Relaxed structures: SnSi4C5

In SnSi4C5, one C atom in 15 (site 3 of 5) was replaced by B, N or P. All runs used one cell of 30 atoms, in which the atoms and the lattice relaxed.

SnSi4C5 (Cm), relaxed in PBEsol (Quantum ESPRESSO):
{"group": "Cm", "cell": {"a": 10.521, "b": 3.167, "c": 7.782, "beta": 119.47}, "sites": [["C", "2a", 0.0048, 0, 0.9955], ["C", "2a", 0.0935, 0.5, 0.3697], ["C", "2a", 0.2215, 0, 0.8357], ["C", "2a", 0.3044, 0.5, 0.2075], ["C", "2a", 0.3774, 0, 0.5947], ["Si", "2a", 0.2062, 0, 0.0633], ["Si", "2a", 0.2927, 0.5, 0.4438], ["Si", "2a", 0.4046, 0, 0.8548], ["Si", "2a", 0.4961, 0.5, 0.2353], ["Sn", "2a", 0.0989, 0.5, 0.6497]]}

SnSi4C5 (Cm), relaxed in LDA (VASP):
{"group": "Cm", "cell": {"a": 10.487, "b": 3.156, "c": 7.757, "beta": 119.46}, "sites": [["C", "2a", 0.0049, 0, 0.9954], ["C", "2a", 0.0933, 0.5, 0.3688], ["C", "2a", 0.2221, 0, 0.8367], ["C", "2a", 0.3045, 0.5, 0.2077], ["C", "2a", 0.3768, 0, 0.5946], ["Si", "2a", 0.2063, 0, 0.0636], ["Si", "2a", 0.2925, 0.5, 0.4437], ["Si", "2a", 0.4046, 0, 0.8549], ["Si", "2a", 0.496, 0.5, 0.2349], ["Sn", "2a", 0.0989, 0.5, 0.6497]]}

SnSi4C5 (Cm), relaxed in r2SCAN+rVV10 (VASP):
{"group": "Cm", "cell": {"a": 10.519, "b": 3.165, "c": 7.782, "beta": 119.42}, "sites": [["C", "2a", 0.0049, 0, 0.9954], ["C", "2a", 0.0935, 0.5, 0.3689], ["C", "2a", 0.2222, 0, 0.8368], ["C", "2a", 0.3045, 0.5, 0.2077], ["C", "2a", 0.3767, 0, 0.5946], ["Si", "2a", 0.2064, 0, 0.0632], ["Si", "2a", 0.2924, 0.5, 0.4437], ["Si", "2a", 0.4044, 0, 0.8548], ["Si", "2a", 0.4962, 0.5, 0.2352], ["Sn", "2a", 0.099, 0.5, 0.6499]]}

B substituting for C (site 3 of 5) in SnSi4C5 (Cm), 1 in 15, spin-polarized, relaxed in PBEsol (Quantum ESPRESSO):
30
Lattice="5.3054 -4.7132 0.0012 5.3054 4.7132 0.0012 -3.8569 0 6.8405" pbc="T T T"
C 5.204 -1.558 0.024
C 10.509 -0.013 0.025
C 5.277 1.571 0.014
Si 5.69 -3.142 0.999
Si 5.75 -0.004 0.993
Si 5.75 3.146 0.993
C 2.316 -1.556 1.117
C 7.621 -0.015 1.118
B 2.307 1.571 1.086
Sn 2.893 -3.142 2.431
Sn 2.936 0.014 2.457
Sn 2.936 3.128 2.457
C 5.005 -3.142 2.782
C 5.068 -0.002 2.772
C 5.068 3.144 2.772
Si 5.369 -1.569 3.8
Si 0.064 -0.002 3.798
Si 5.373 1.571 3.813
C 1.874 -3.142 4.327
C 1.88 -0.004 4.331
C 1.88 3.146 4.331
Si 2.396 -1.574 5.249
Si -2.91 0.003 5.248
Si 2.414 1.571 5.238
C 4.324 -1.56 5.388
C -0.981 -0.011 5.387
C 4.329 1.571 5.418
Si -0.5 -1.558 6.396
Si 4.806 -0.014 6.397
Si -0.446 1.571 6.353

B substituting for C (site 3 of 5) in SnSi4C5 (Cm), 1 in 15, spin-polarized, relaxed in LDA (VASP):
30
Lattice="5.2873 -4.6966 0.0012 5.2873 4.6966 0.0012 -3.8438 0 6.818" pbc="T T T"
C 5.185 -1.553 0.025
C 10.472 -0.013 0.026
C 5.257 1.566 0.014
Si 5.671 -3.131 0.995
Si 5.73 -0.004 0.99
Si 5.73 3.135 0.99
C 2.305 -1.551 1.106
C 7.593 -0.014 1.108
B 2.298 1.566 1.078
Sn 2.883 -3.131 2.424
Sn 2.926 0.015 2.448
Sn 2.926 3.116 2.448
C 4.994 -3.131 2.773
C 5.057 -0.002 2.763
C 5.057 3.133 2.763
Si 5.352 -1.564 3.788
Si 0.065 -0.002 3.787
Si 5.356 1.566 3.801
C 1.866 -3.131 4.318
C 1.872 -0.004 4.322
C 1.872 3.135 4.322
Si 2.387 -1.568 5.234
Si -2.9 0.002 5.233
Si 2.405 1.566 5.223
C 4.309 -1.554 5.369
C -0.978 -0.011 5.368
C 4.314 1.566 5.399
Si -0.446 1.566 6.332
Si -0.498 -1.552 6.373
Si 4.789 -0.013 6.374

N substituting for C (site 3 of 5) in SnSi4C5 (Cm), 1 in 15, relaxed in PBEsol (Quantum ESPRESSO):
30
Lattice="5.2446 -4.7218 0.012 5.2446 4.7218 0.012 -3.7989 0 6.7786" pbc="T T T"
C 5.192 -1.576 0.042
C 10.436 0.002 0.054
C 5.154 1.574 0.064
Si 5.691 -3.148 0.975
Si 5.696 -0.004 1
Si 5.696 3.152 1
C 2.302 -1.551 1.122
C 7.546 -0.023 1.134
N 2.274 1.574 1.063
Sn 2.891 -3.148 2.388
Sn 2.885 -0.005 2.418
Sn 2.885 3.153 2.418
C 5.026 -3.148 2.741
C 4.994 0.004 2.759
C 4.994 3.144 2.759
Si 5.298 -1.579 3.785
Si 0.054 0.005 3.773
Si 5.304 1.574 3.79
C 1.868 -3.148 4.277
C 1.855 0.005 4.284
C 1.855 3.143 4.284
Si 2.382 -1.574 5.189
Si -2.863 0 5.177
Si 2.368 1.574 5.208
C 4.284 -1.578 5.399
C -0.96 0.005 5.387
C 4.278 1.574 5.397
Si -0.484 1.574 6.339
Si -0.471 -1.576 6.357
Si 4.774 0.002 6.369

N substituting for C (site 3 of 5) in SnSi4C5 (Cm), 1 in 15, relaxed in LDA (VASP):
30
Lattice="5.2263 -4.7036 0.0126 5.2263 4.7036 0.0126 -3.7848 0 6.7585" pbc="T T T"
C 5.172 -1.569 0.043
C 10.398 0.002 0.056
C 5.134 1.568 0.066
Si 5.671 -3.136 0.972
Si 5.676 -0.004 0.998
N 2.262 1.568 1.049
Si 5.676 3.14 0.998
C 2.292 -1.543 1.113
C 7.518 -0.025 1.126
Sn 2.881 -3.136 2.381
Sn 2.874 0 2.412
Sn 2.874 3.135 2.412
C 5.016 -3.136 2.734
C 4.982 0.003 2.753
C 4.982 3.132 2.753
Si 5.282 -1.573 3.775
Si 0.056 0.005 3.763
Si 5.287 1.568 3.781
C 1.86 -3.136 4.271
C 1.848 0.004 4.278
C 1.848 3.132 4.278
Si 2.374 -1.567 5.176
Si -2.852 0 5.163
Si 2.36 1.568 5.196
C 4.27 -1.572 5.382
C -0.956 0.005 5.369
C 4.264 1.568 5.381
Si -0.469 -1.569 6.337
Si -0.483 1.568 6.319
Si 4.757 0.001 6.35

P substituting for C (site 3 of 5) in SnSi4C5 (Cm), 1 in 15, relaxed in PBEsol (Quantum ESPRESSO):
30
Lattice="5.3371 -4.7862 -0.012 5.3371 4.7862 -0.012 -3.897 0 6.8619" pbc="T T T"
C 5.222 -1.578 0.013
C 10.559 -0.017 0.001
C 5.329 1.595 -0.001
Si 5.522 -3.191 0.968
Si 5.797 -0.003 0.975
Si 5.797 3.194 0.975
C 2.323 -1.591 1.104
C 7.66 -0.005 1.092
P 2.346 1.595 1.128
Sn 2.852 -3.191 2.409
Sn 2.999 -0.173 2.552
Sn 2.999 3.364 2.552
C 5.01 -3.191 2.776
C 5.122 0.002 2.763
C 5.122 3.189 2.763
Si 5.402 -1.592 3.776
Si 0.065 -0.003 3.788
Si 5.392 1.595 3.806
C 1.863 -3.191 4.337
C 1.87 -0.001 4.359
C 1.87 3.192 4.359
Si 2.437 1.595 5.237
Si 2.383 -1.608 5.257
Si -2.954 0.013 5.269
C 4.336 -1.58 5.373
C -1.001 -0.015 5.385
C 4.347 1.595 5.413
Si -0.35 1.595 6.188
Si -0.539 -1.582 6.408
Si 4.798 -0.013 6.396

P substituting for C (site 3 of 5) in SnSi4C5 (Cm), 1 in 15, relaxed in LDA (VASP):
30
Lattice="5.3206 -4.7685 -0.0122 5.3206 4.7685 -0.0122 -3.8853 0 6.8414" pbc="T T T"
C 5.204 -1.572 0.014
C 10.524 -0.017 0.001
C 5.311 1.59 -0.001
Si 5.503 -3.179 0.965
Si 5.779 -0.003 0.972
Si 5.779 3.182 0.972
C 2.313 -1.584 1.093
C 7.633 -0.005 1.081
P 2.336 1.59 1.118
Sn 2.842 -3.179 2.403
Sn 2.991 -0.174 2.546
Sn 2.991 3.353 2.546
C 4.999 -3.179 2.767
C 5.113 0.002 2.755
C 5.113 3.177 2.755
Si 5.387 -1.587 3.765
Si 0.067 -0.003 3.777
Si 5.377 1.59 3.794
C 1.855 -3.179 4.33
C 1.862 -0.001 4.351
C 1.862 3.18 4.351
Si 2.375 -1.602 5.243
Si 2.429 1.59 5.223
Si -2.945 0.012 5.255
C 4.322 -1.575 5.355
C -0.999 -0.015 5.367
C 4.333 1.59 5.394
Si -0.349 1.59 6.167
Si -0.539 -1.576 6.387
Si 4.782 -0.013 6.375

P substituting for C (site 3 of 5) in SnSi4C5 (Cm), 1 in 15, relaxed in r2SCAN+rVV10 (VASP):
30
Lattice="5.339 -4.7842 -0.011 5.339 4.7842 -0.011 -3.8971 0 6.8681" pbc="T T T"
C 5.223 -1.579 0.015
C 10.562 -0.015 0.004
C 5.326 1.595 -0.002
Si 5.535 -3.189 0.972
Si 5.8 -0.002 0.976
Si 5.8 3.192 0.976
C 2.318 -1.592 1.094
C 7.657 -0.003 1.083
P 2.349 1.595 1.138
Sn 2.855 -3.19 2.411
Sn 3.003 -0.181 2.556
Sn 3.003 3.37 2.556
C 5.022 -3.19 2.777
C 5.133 0.002 2.767
C 5.133 3.188 2.767
Si 5.407 -1.592 3.782
Si 0.068 -0.003 3.793
Si 5.397 1.595 3.81
C 1.861 -3.19 4.347
C 1.868 -0.001 4.367
C 1.868 3.19 4.367
Si 2.435 1.595 5.242
Si 2.382 -1.607 5.261
Si -2.957 0.012 5.272
C 4.339 -1.581 5.38
C -1 -0.014 5.391
C 4.347 1.595 5.414
Si -0.358 1.595 6.206
Si -0.54 -1.582 6.414
Si 4.799 -0.012 6.403
